Orthorhombic GaAl2B2P5 from first principles

GaAl2B2P5 was built from GaAl2B2As5 (Imm2; itself made from AlAs by substitution) by replacing As by P.

Our DFT code relaxed the cell in r2SCAN, with our DFT code's soft PAW datasets, plane waves to 500 eV, Gaussian smearing of 0.02 eV. That geometry also served for the hybrid HSE06 (our DFT code).

Computing times, on virtual CPUs of a shared AMD EPYC server
Method | k-points | One run
r2SCAN (our DFT code) | 7×7×7 | 87 s on 1 CPU
SCAN (VASP) | 7×7×7 | not given
HSE06 (our DFT code) | 4×4×4 | 69 s on 1 CPU
HSE12 (VASP) | 4×4×4 | not given
One run is the wall time to compute the 10-atom cell from scratch, at fixed geometry with those k-points, plus any analysis of its bands, orbitals and charges, which differs between methods.

The formation energy's elemental references include orthorhombic P. For the thermal conductivity, force constants were fitted to randomly displaced supercells, with k-meshes of their own, for the phonons' Boltzmann equation with three-phonon, four-phonon and isotope scattering. The crystal is perfect, ordered and at its 0 K volume, and conduction and scattering by electrons are left out. With r2SCAN or PBEsol, half of about 90 measured crystals came within a fifth and nine in ten within a factor of 2, not counting the softest and most anharmonic, for which no value is given. A random alloy can conduct several times less than an ordered one, and tens of times less if its masses differ widely. A learned potential lacks long-range dipole forces, and is typically 10 to 25% from DFT.

The crystal is orthorhombic (Imm2). Its primitive cell in extended XYZ format, in Å:
10
Lattice="0 -3.5678 0 -3.5591 0 0 1.7796 -1.7839 -13.1232" pbc="T T T"
B 0 -3.568 -5.493
B -1.78 -1.784 -7.655
Al -1.78 -1.784 -13.106
Al -1.78 -1.784 -2.918
Ga 0 -3.568 -10.193
P -1.78 -3.568 -1.455
P 0 -1.784 -4.414
P -1.78 -3.568 -6.573
P 0 -1.784 -8.728
P -1.78 -3.568 -11.643

At 0 K, r2SCAN finds no imaginary vibration at the zone centre.

Property | Method and value
Band gap (eV) | r2SCAN gives 0.66, HSE06 gives 1.19
Formation energy (eV/atom) | r2SCAN gives −0.380
Volume per atom (Å³) | r2SCAN gives 16.66
Mean lattice thermal conductivity at 300 K (W/(m K)) | r2SCAN gives 36.9

In r2SCAN the gap is direct; the valence edge is mainly P p; the conduction edge is mainly B p and P s. Local-orbital LDA in the program CP2K disagrees on the band gap, giving 0.22 eV. PBEsol in our DFT code disagrees on the band gap, giving 0.24 eV.